Relaxed structures: Sc2InN3

A uniaxial stress strained Sc2InN3 along [001]. Positive strain is tensile. The atoms and the rest of the lattice relaxed, so that the only stress is the imposed one.

Sc2InN3 (P4/mmm), +1.5% uniaxial strain along [001], relaxed in PBEsol:
{"group": "P4/mmm", "cell": {"a": 3.185, "c": 13.888}, "sites": [["In", "2h", 0.5, 0.5, 0.1696], ["N", "1b", 0, 0, 0.5], ["N", "1c", 0.5, 0.5, 0], ["N", "2g", 0, 0, 0.169], ["N", "2h", 0.5, 0.5, 0.3409], ["Sc", "1a", 0, 0, 0], ["Sc", "1d", 0.5, 0.5, 0.5], ["Sc", "2g", 0, 0, 0.3378]]}

Sc2InN3 (P4/mmm), +1.5% uniaxial strain along [001], relaxed in r2SCAN:
{"group": "P4/mmm", "cell": {"a": 3.202, "c": 13.943}, "sites": [["In", "2h", 0.5, 0.5, 0.1693], ["N", "1b", 0, 0, 0.5], ["N", "1c", 0.5, 0.5, 0], ["N", "2g", 0, 0, 0.1688], ["N", "2h", 0.5, 0.5, 0.34], ["Sc", "1a", 0, 0, 0], ["Sc", "1d", 0.5, 0.5, 0.5], ["Sc", "2g", 0, 0, 0.3372]]}

Sc2InN3 (P4/mmm), +3% uniaxial strain along [001], relaxed in PBEsol:
{"group": "P4/mmm", "cell": {"a": 3.175, "c": 14.094}, "sites": [["In", "2h", 0.5, 0.5, 0.1699], ["N", "1b", 0, 0, 0.5], ["N", "1c", 0.5, 0.5, 0], ["N", "2g", 0, 0, 0.1694], ["N", "2h", 0.5, 0.5, 0.3416], ["Sc", "1a", 0, 0, 0], ["Sc", "1d", 0.5, 0.5, 0.5], ["Sc", "2g", 0, 0, 0.3386]]}

Sc2InN3 (P4/mmm), +3% uniaxial strain along [001], relaxed in r2SCAN:
{"group": "P4/mmm", "cell": {"a": 3.191, "c": 14.149}, "sites": [["In", "2h", 0.5, 0.5, 0.1695], ["N", "1b", 0, 0, 0.5], ["N", "1c", 0.5, 0.5, 0], ["N", "2g", 0, 0, 0.1691], ["N", "2h", 0.5, 0.5, 0.3407], ["Sc", "1a", 0, 0, 0], ["Sc", "1d", 0.5, 0.5, 0.5], ["Sc", "2g", 0, 0, 0.338]]}

Sc2InN3 (P4/mmm), +4.5% uniaxial strain along [001], relaxed in PBEsol:
{"group": "P4/mmm", "cell": {"a": 3.165, "c": 14.299}, "sites": [["In", "2h", 0.5, 0.5, 0.1702], ["N", "1b", 0, 0, 0.5], ["N", "1c", 0.5, 0.5, 0], ["N", "2g", 0, 0, 0.1698], ["N", "2h", 0.5, 0.5, 0.3424], ["Sc", "1a", 0, 0, 0], ["Sc", "1d", 0.5, 0.5, 0.5], ["Sc", "2g", 0, 0, 0.3395]]}

Sc2InN3 (P4/mmm), +4.5% uniaxial strain along [001], relaxed in r2SCAN:
{"group": "P4/mmm", "cell": {"a": 3.181, "c": 14.355}, "sites": [["In", "2h", 0.5, 0.5, 0.1698], ["N", "1b", 0, 0, 0.5], ["N", "1c", 0.5, 0.5, 0], ["N", "2g", 0, 0, 0.1694], ["N", "2h", 0.5, 0.5, 0.3413], ["Sc", "1a", 0, 0, 0], ["Sc", "1d", 0.5, 0.5, 0.5], ["Sc", "2g", 0, 0, 0.3387]]}

Sc2InN3 (P4/mmm), +4.5% uniaxial strain along [001], other dimensions held, relaxed in PBEsol:
{"group": "P4/mmm", "cell": {"a": 3.197, "c": 14.299}, "sites": [["In", "2h", 0.5, 0.5, 0.1702], ["N", "1b", 0, 0, 0.5], ["N", "1c", 0.5, 0.5, 0], ["N", "2g", 0, 0, 0.1698], ["N", "2h", 0.5, 0.5, 0.3424], ["Sc", "1a", 0, 0, 0], ["Sc", "1d", 0.5, 0.5, 0.5], ["Sc", "2g", 0, 0, 0.3396]]}

Sc2InN3 (P4/mmm), +4.5% uniaxial strain along [001], other dimensions held, relaxed in r2SCAN:
{"group": "P4/mmm", "cell": {"a": 3.214, "c": 14.355}, "sites": [["In", "2h", 0.5, 0.5, 0.1698], ["N", "1b", 0, 0, 0.5], ["N", "1c", 0.5, 0.5, 0], ["N", "2g", 0, 0, 0.1694], ["N", "2h", 0.5, 0.5, 0.3414], ["Sc", "1a", 0, 0, 0], ["Sc", "1d", 0.5, 0.5, 0.5], ["Sc", "2g", 0, 0, 0.3388]]}
